Relaxed structures: Pt5Pd2Zn

The amount of Mn in Pt5Pd2Zn was varied, by putting it in place of one Pt atom (site 3 of 3) in cells of 32 and 16 atoms. In each cell the atoms and the lattice relaxed.

Mn substituting for Pt (site 3 of 3) in Pt5Pd2Zn (Pbam), 5% Mn, spin-polarized, relaxed in r2SCAN:
32
Lattice="-5.5177 -0.0054 -3.9148 5.5177 0.0054 -3.9148 -0.0108 -11.0479 0" pbc="T T T"
Pt 2.667 -8.323 -5.872
Pt -0.081 -8.23 -5.872
Zn 0.012 -5.557 -5.872
Pt -2.729 -5.532 -5.872
Pt 2.735 -5.517 -5.872
Pt -2.688 -2.725 -5.872
Mn 0.069 -2.71 -5.872
Zn -2.748 -0.009 -5.872
Pt 0.003 -0.004 -5.872
Zn 2.747 -0.006 -5.872
Pd -1.291 -4.181 -3.954
Pd -1.467 -9.734 -3.911
Pd 4.05 -9.729 -3.919
Pt -4.211 -9.649 -3.915
Pt 1.307 -9.643 -3.915
Pt -1.448 -6.922 -3.904
Pt 4.07 -6.916 -3.926
Pd -4.224 -6.844 -3.936
Pd 1.294 -6.838 -3.893
Pd 4.226 -4.176 -3.876
Pt -4.085 -4.114 -3.894
Pt 1.433 -4.108 -3.936
Pt -1.317 -1.413 -3.915
Pt 4.201 -1.408 -3.915
Pd -4.071 -1.346 -3.912
Pd 1.447 -1.34 -3.917
Pt 2.683 -8.336 -1.957
Pt -0.09 -8.247 -1.957
Zn -0.016 -5.519 -1.957
Pt 0.067 -2.832 -1.957
Pt -2.699 -2.745 -1.957
Pt 0.003 -0.017 -1.957

Mn substituting for Pt (site 3 of 3) in Pt5Pd2Zn (Pbam), 5% Mn, spin-polarized, relaxed in PBEsol:
32
Lattice="-5.4736 -0.0075 -3.8938 5.4736 0.0075 -3.8938 -0.015 -10.9679 0" pbc="T T T"
Pt 2.659 -8.261 -5.841
Pt -0.07 -8.176 -5.841
Pt -2.729 -5.487 -5.841
Zn 0 -5.495 -5.841
Pt 2.716 -5.476 -5.841
Pt -2.666 -2.717 -5.841
Mn 0.057 -2.693 -5.841
Zn -2.727 -0.011 -5.841
Pt 0.01 -0.017 -5.841
Zn 2.734 -0.004 -5.841
Pd -1.445 -9.661 -3.894
Pd 4.028 -9.653 -3.894
Pt -4.17 -9.583 -3.894
Pt 1.303 -9.575 -3.894
Pt -1.431 -6.873 -3.886
Pt 4.042 -6.866 -3.902
Pd -4.183 -6.8 -3.907
Pd 1.291 -6.792 -3.881
Pt -4.073 -4.079 -3.863
Pd -1.303 -4.148 -3.927
Pt 1.401 -4.072 -3.925
Pd 4.171 -4.141 -3.86
Pt -1.307 -1.411 -3.901
Pt 4.167 -1.404 -3.886
Pd -4.046 -1.343 -3.892
Pd 1.428 -1.336 -3.896
Pt 2.669 -8.266 -1.947
Pt -0.076 -8.19 -1.947
Zn -0.017 -5.478 -1.947
Pt 0.054 -2.806 -1.947
Pt -2.7 -2.719 -1.947
Pt 0.002 -0.017 -1.947

Mn substituting for Pt (site 3 of 3) in Pt5Pd2Zn (Pbam), 10% Mn, spin-polarized, relaxed in r2SCAN:
16
Lattice="0 0 3.8981 5.5187 0.0081 0 0.0162 11.0707 0" pbc="T T T"
Pd 4.068 1.319 0
Pt 1.326 1.401 0
Pd 1.313 4.223 0
Pt 4.094 4.154 0
Pd 4.237 6.905 0
Pt 1.425 6.952 0
Pd 1.457 9.711 0
Pt 4.211 9.655 0
Pt 2.693 2.726 1.949
Pt 5.45 2.825 1.949
Zn 0.013 5.515 1.949
Pt 2.782 5.536 1.949
Mn 0.072 8.349 1.949
Pt 2.828 8.312 1.949
Pt 0.026 11.053 1.949
Zn 2.778 11.058 1.949

Mn substituting for Pt (site 3 of 3) in Pt5Pd2Zn (Pbam), 10% Mn, spin-polarized, relaxed in PBEsol:
16
Lattice="0 0 3.8699 5.4781 0.0123 0 0.0247 10.9836 0" pbc="T T T"
Pd 4.052 1.312 0
Pt 1.326 1.39 0
Pt 4.07 4.123 0
Pd 1.31 4.19 0
Pt 1.398 6.916 0
Pd 4.192 6.854 0
Pd 1.45 9.63 0
Pt 4.202 9.564 0
Pt 2.687 2.712 1.935
Pt 5.424 2.802 1.935
Pt 2.751 5.498 1.935
Zn 5.488 5.508 1.935
Pt 2.81 8.25 1.935
Mn 0.075 8.279 1.935
Pt 0.038 10.953 1.935
Zn 2.773 10.972 1.935
